Relaxed structures: TaNi4Al5

Biaxial strain was applied to TaNi4Al5 in the (001) plane. Positive strain is tensile. Indices refer to the conventional cell of the ordered crystal (P4/mmm). The atoms and the rest of the lattice relaxed, so that the only stress is the imposed one.

TaNi4Al5 (P4/mmm), relaxed in r2SCAN (VASP):
{"group": "P4/mmm", "cell": {"a": 2.865, "c": 15.408}, "sites": [["Al", "1d", 0.5, 0.5, 0.5], ["Al", "2h", 0.5, 0.5, 0.1312], ["Al", "2h", 0.5, 0.5, 0.3151], ["Ni", "2g", 0, 0, 0.2222], ["Ni", "2g", 0, 0, 0.4079], ["Ta", "1a", 0, 0, 0]]}

TaNi4Al5 (P4/mmm), relaxed in PBEsol (VASP):
{"group": "P4/mmm", "cell": {"a": 2.86, "c": 15.432}, "sites": [["Al", "1d", 0.5, 0.5, 0.5], ["Al", "2h", 0.5, 0.5, 0.1303], ["Al", "2h", 0.5, 0.5, 0.3147], ["Ni", "2g", 0, 0, 0.2218], ["Ni", "2g", 0, 0, 0.4078], ["Ta", "1a", 0, 0, 0]]}

TaNi4Al5 (P4/mmm), relaxed in rMS-RPBEl (VASP):
{"group": "P4/mmm", "cell": {"a": 2.875, "c": 15.52}, "sites": [["Al", "1d", 0.5, 0.5, 0.5], ["Al", "2h", 0.5, 0.5, 0.1303], ["Al", "2h", 0.5, 0.5, 0.3147], ["Ni", "2g", 0, 0, 0.222], ["Ni", "2g", 0, 0, 0.4077], ["Ta", "1a", 0, 0, 0]]}

TaNi4Al5 (P4/mmm), +0.5% biaxial strain in the (001) plane, relaxed in r2SCAN (VASP):
{"group": "P4/mmm", "cell": {"a": 2.879, "c": 15.316}, "sites": [["Al", "1d", 0.5, 0.5, 0.5], ["Al", "2h", 0.5, 0.5, 0.1312], ["Al", "2h", 0.5, 0.5, 0.3151], ["Ni", "2g", 0, 0, 0.2221], ["Ni", "2g", 0, 0, 0.4078], ["Ta", "1a", 0, 0, 0]]}

TaNi4Al5 (P4/mmm), +0.5% biaxial strain in the (001) plane, relaxed in PBEsol (VASP):
{"group": "P4/mmm", "cell": {"a": 2.874, "c": 15.331}, "sites": [["Al", "1d", 0.5, 0.5, 0.5], ["Al", "2h", 0.5, 0.5, 0.1304], ["Al", "2h", 0.5, 0.5, 0.3147], ["Ni", "2g", 0, 0, 0.2217], ["Ni", "2g", 0, 0, 0.4077], ["Ta", "1a", 0, 0, 0]]}

TaNi4Al5 (P4/mmm), +0.5% biaxial strain in the (001) plane, relaxed in rMS-RPBEl (VASP):
{"group": "P4/mmm", "cell": {"a": 2.889, "c": 15.43}, "sites": [["Al", "1d", 0.5, 0.5, 0.5], ["Al", "2h", 0.5, 0.5, 0.1304], ["Al", "2h", 0.5, 0.5, 0.3148], ["Ni", "2g", 0, 0, 0.222], ["Ni", "2g", 0, 0, 0.4076], ["Ta", "1a", 0, 0, 0]]}

TaNi4Al5 (P4/mmm), +1% biaxial strain in the (001) plane, relaxed in r2SCAN (VASP):
{"group": "P4/mmm", "cell": {"a": 2.894, "c": 15.231}, "sites": [["Al", "1d", 0.5, 0.5, 0.5], ["Al", "2h", 0.5, 0.5, 0.1312], ["Al", "2h", 0.5, 0.5, 0.3151], ["Ni", "2g", 0, 0, 0.222], ["Ni", "2g", 0, 0, 0.4077], ["Ta", "1a", 0, 0, 0]]}

TaNi4Al5 (P4/mmm), +1% biaxial strain in the (001) plane, relaxed in PBEsol (VASP):
{"group": "P4/mmm", "cell": {"a": 2.889, "c": 15.237}, "sites": [["Al", "1d", 0.5, 0.5, 0.5], ["Al", "2h", 0.5, 0.5, 0.1303], ["Al", "2h", 0.5, 0.5, 0.3147], ["Ni", "2g", 0, 0, 0.2216], ["Ni", "2g", 0, 0, 0.4076], ["Ta", "1a", 0, 0, 0]]}

TaNi4Al5 (P4/mmm), +1% biaxial strain in the (001) plane, relaxed in rMS-RPBEl (VASP):
{"group": "P4/mmm", "cell": {"a": 2.903, "c": 15.341}, "sites": [["Al", "1d", 0.5, 0.5, 0.5], ["Al", "2h", 0.5, 0.5, 0.1304], ["Al", "2h", 0.5, 0.5, 0.3149], ["Ni", "2g", 0, 0, 0.2221], ["Ni", "2g", 0, 0, 0.4077], ["Ta", "1a", 0, 0, 0]]}

TaNi4Al5 (P4/mmm), +1.5% biaxial strain in the (001) plane, relaxed in r2SCAN (VASP):
{"group": "P4/mmm", "cell": {"a": 2.908, "c": 15.159}, "sites": [["Al", "1d", 0.5, 0.5, 0.5], ["Al", "2h", 0.5, 0.5, 0.1312], ["Al", "2h", 0.5, 0.5, 0.315], ["Ni", "2g", 0, 0, 0.2219], ["Ni", "2g", 0, 0, 0.4077], ["Ta", "1a", 0, 0, 0]]}

TaNi4Al5 (P4/mmm), +1.5% biaxial strain in the (001) plane, relaxed in PBEsol (VASP):
{"group": "P4/mmm", "cell": {"a": 2.903, "c": 15.152}, "sites": [["Al", "1d", 0.5, 0.5, 0.5], ["Al", "2h", 0.5, 0.5, 0.1303], ["Al", "2h", 0.5, 0.5, 0.3146], ["Ni", "2g", 0, 0, 0.2214], ["Ni", "2g", 0, 0, 0.4075], ["Ta", "1a", 0, 0, 0]]}

TaNi4Al5 (P4/mmm), +1.5% biaxial strain in the (001) plane, relaxed in rMS-RPBEl (VASP):
{"group": "P4/mmm", "cell": {"a": 2.917, "c": 15.258}, "sites": [["Al", "1d", 0.5, 0.5, 0.5], ["Al", "2h", 0.5, 0.5, 0.1304], ["Al", "2h", 0.5, 0.5, 0.3148], ["Ni", "2g", 0, 0, 0.2218], ["Ni", "2g", 0, 0, 0.4076], ["Ta", "1a", 0, 0, 0]]}

TaNi4Al5 (P4/mmm), +1.5% biaxial strain in the (001) plane, other dimensions held, relaxed in r2SCAN (VASP):
{"group": "P4/mmm", "cell": {"a": 2.908, "c": 15.411}, "sites": [["Al", "1d", 0.5, 0.5, 0.5], ["Al", "2h", 0.5, 0.5, 0.1314], ["Al", "2h", 0.5, 0.5, 0.3152], ["Ni", "2g", 0, 0, 0.2224], ["Ni", "2g", 0, 0, 0.4079], ["Ta", "1a", 0, 0, 0]]}

TaNi4Al5 (P4/mmm), +1.5% biaxial strain in the (001) plane, other dimensions held, relaxed in PBEsol (VASP):
{"group": "P4/mmm", "cell": {"a": 2.903, "c": 15.433}, "sites": [["Al", "1d", 0.5, 0.5, 0.5], ["Al", "2h", 0.5, 0.5, 0.1305], ["Al", "2h", 0.5, 0.5, 0.3149], ["Ni", "2g", 0, 0, 0.2219], ["Ni", "2g", 0, 0, 0.4078], ["Ta", "1a", 0, 0, 0]]}

TaNi4Al5 (P4/mmm), +1.5% biaxial strain in the (001) plane, other dimensions held, relaxed in rMS-RPBEl (VASP):
{"group": "P4/mmm", "cell": {"a": 2.917, "c": 15.525}, "sites": [["Al", "1d", 0.5, 0.5, 0.5], ["Al", "2h", 0.5, 0.5, 0.1305], ["Al", "2h", 0.5, 0.5, 0.3148], ["Ni", "2g", 0, 0, 0.2221], ["Ni", "2g", 0, 0, 0.4076], ["Ta", "1a", 0, 0, 0]]}
